Monoclinic Sn5GeSi4C2 from first principles

Sn5GeSi4C2 was derived from Ge3Si2C (Imm2; itself made from Si by substitution) by replacing 83.3% of the Ge by Sn in an ordered pattern.

Method
We optimised the atoms and lattice with plane-wave r2SCAN, keeping the symmetry. For comparison we relaxed it with the machine-learned potential PET-OMAD-S.

Computing times, on virtual CPUs of a shared Intel Xeon server
Method | k-points | One run
r2SCAN | 6×6×5 | 2.1 min on 6 CPUs
HSE06 | 6×6×5 | 3.7 min on 12 CPUs
PET-OMAD-S | n/a | under 1 s on 1 CPU
One run is the wall time to compute the 12-atom cell from scratch, at fixed geometry with those k-points, plus any analysis of its bands, orbitals and charges, which differs between methods.

The formation energy's elemental references include diamond-cubic C.

Structure
The crystal is monoclinic (Cm). Its primitive cell in fractional coordinates:
a, b, c = 6.812, 6.812, 6.869 Å; α, β, γ = 80.33°, 99.67°, 60.57°
C 0.8409 0.1591 0.1196
C 0.3813 0.6187 0.6575
Si 0.899 0.3674 0.2267
Si 0.4138 0.8586 0.7302
Si 0.6326 0.101 0.2267
Si 0.1414 0.5862 0.7302
Sn 0.5545 0.7964 0.1188
Sn 0.044 0.2836 0.6222
Sn 0.7164 0.956 0.6222
Sn 0.2036 0.4455 0.1188
Sn 0.2101 0.7899 0.287
Ge 0.7124 0.2876 0.7901

Properties
Formation energy (eV/atom): r2SCAN gives 0.347, PET-OMAD-S gives 0.322
Volume per atom (Å³): r2SCAN gives 21.81, PET-OMAD-S gives 21.44
Bulk modulus (GPa): PET-OMAD-S gives 74

It has no band gap in r2SCAN. It has none in HSE06 either.

Stability
At 0 K, r2SCAN finds no imaginary vibration at the zone centre. In r2SCAN it is unstable against its elements.